Cd5HgS3Te3 (Cm)

The starting structure is that of CdS (P6_3mc), with 1/6 of the Cd replaced by Hg and 1/2 of the S replaced by Te in one ordered arrangement.

VASP relaxed the cell in HSE06, with PBE PAW potentials (S, Cd, Te_GW, Hg), a 450 eV cutoff, Gaussian smearing of 0.02 eV, 25% exact exchange screened at 0.2 1/Å, and energies, forces and stresses corrected to twice the k-points along each axis by r2SCAN's change. A copy was also relaxed with r2SCAN (VASP).

Computing times, on virtual CPUs of a shared Intel Xeon server
Method | k-points | One run
HSE06 (VASP) | 3×3×2 | 6.7 min on 12 CPUs
r2SCAN (VASP) | 6×6×3 | 5.3 min on 4 CPUs
LAK (VASP) | 6×6×3 | 22 min on 2 CPUs
HLE17 (VASP) | 6×6×3 | 9.1 min on 2 CPUs
M06-SX (VASP) | 3×3×2 | 6.5 min on 8 CPUs
One run is the wall time to compute the 12-atom cell from scratch, at fixed geometry with those k-points, plus any analysis of its bands, orbitals and charges, which differs between methods. Semilocal runs correct the energies, forces and stresses of HSE06 (VASP) for a coarse k-mesh, and a single run's time leaves them out.

Spin-orbit coupling is left out of the properties listed below, though the crystal holds Hg and Te. The formation energy's elemental references include the S8 molecule. The HSE06 k-mesh is coarse, which can put its gap about 0.1 eV off.

Property | Method and value
Band gap (eV) | HSE06 gives 1.11, r2SCAN gives 0.66
Formation energy (eV/atom) | HSE06 gives −0.557, r2SCAN gives −0.562
Volume per atom (Å³) | HSE06 gives 30.23, r2SCAN gives 30.17

In HSE06 the gap is direct; the valence edge is mainly Te p; the conduction edge is mainly Cd s and S s. LDA in the program GPAW disagrees on the band gap, giving 0.05 eV. Local-orbital PBEsol in the program GPAW disagrees on the band gap, giving 0.18 eV.

At 0 K, the machine-learned potential PET-MAD-S 1.6 finds no imaginary vibration in a supercell of 24 atoms.

Monoclinic, Cm (No. 8), with a = 16.298 Å, b = 4.413 Å, c = 10.471 Å, β = 105.6°
S 2a (0.8465, 0, 0.8075), 2a (0.8996, 0, 0.4386), 2a (0.1880, 0, 0.4888)
Cd 2a (0.7316, 0, 0.9315), 2a (0.1163, 0, 0.2382), 2a (0.3894, 0, 0.3080), 2a (0.7771, 0, 0.5546), 2a (0.4313, 0, 0.8792)
Te 2a (0.2405, 0, 0.0981), 2a (0.5096, 0, 0.1581), 2a (0.5670, 0, 0.7545)
Hg 2a (0.0572, 0, 0.5889)